Mn3CuO4 (Fmmm)

Mn3CuO4 was built from CuO (C2/c) by replacing 75% of the Cu by Mn in an ordered pattern.

r2SCAN: meta-GGA DFT (our DFT code), gave the structure
HSE06: hybrid DFT (our DFT code), relaxed for itself

Computing times, on virtual CPUs of a shared Intel Xeon server
Method | k-points | One run
r2SCAN (our DFT code) | 9×9×9 | 3 min on 1 CPU
r2SCAN (VASP) | 9×9×9 | not given
rMS-RPBEl (VASP) | 9×9×9 | not given
r2SCAN (our DFT code, second run) | 9×9×9 | 1.9 min on 4 CPUs
HSE06 (our DFT code) | 7×7×7 | 83 s on 8 CPUs
One run is the wall time to compute the 8-atom cell from scratch, at fixed geometry with those k-points, plus any analysis of its bands, orbitals and charges, which differs between methods.

A machine-learned potential finds that this structure, once disturbed, distorts and gains at least 157 meV per atom. r2SCAN tends to overstate a metal's moments. The formation energy's elemental references include antiferromagnetic fcc Mn. HSE06 tends to make a metal's bands too wide and its moments too large, so a GGA is often nearer to measurement. The density of states is a broadened average over interpolated bands, and can be 20% or more from the value at the Fermi level itself. Bulk Mn3CuO4 was computed with parallel spins. At its relaxed geometry under PBEsol, the lower of two antiparallel starts ends about 40 meV per magnetic atom higher, and no other order was tried.

The crystal is orthorhombic (Fmmm). Its primitive cell in extended XYZ format, in Å:
8
Lattice="-0.1302 4.182 -0.0102 -4.1693 0.1306 -0.3254 1.7475 -2.1563 5.322" pbc="T T T"
O -2.316 2.223 1.094
O -0.032 -0.067 1.272
O -2.52 2.223 3.715
O -0.236 -0.067 3.893
Mn -3.16 1.143 -0.247
Mn -1.14 3.169 -0.089
Mn 0.874 -1.078 2.661
Cu -1.276 1.078 2.493

Formation energy (eV/atom): r2SCAN gives −1.527, HSE06 gives −1.324
Spin moment per atom (μB): r2SCAN gives 1.32, HSE06 gives 1.25
Volume per atom (Å³): r2SCAN gives 11.29, HSE06 gives 11.32
Density of states within 0.4 eV of E_F (states/eV per atom): r2SCAN gives 0.32, HSE06 gives 0.10

It has no band gap in r2SCAN, and the states at the Fermi level are mainly Mn d. It has none in HSE06 either. The machine-learned potential SevenNet-l3i5 disagrees on the volume per atom, giving 12.60 Å³. PBEsol in our DFT code disagrees on the density of states within 0.4 eV of E_F, giving 0.45 states/eV per atom. PBEsol+DMFT in the program w2dynamics has no result, as it moved more charge than its fixed density allows.

At 0 K, HSE06 finds it unstable, with imaginary vibration at the zone centre (down to 241i cm⁻¹).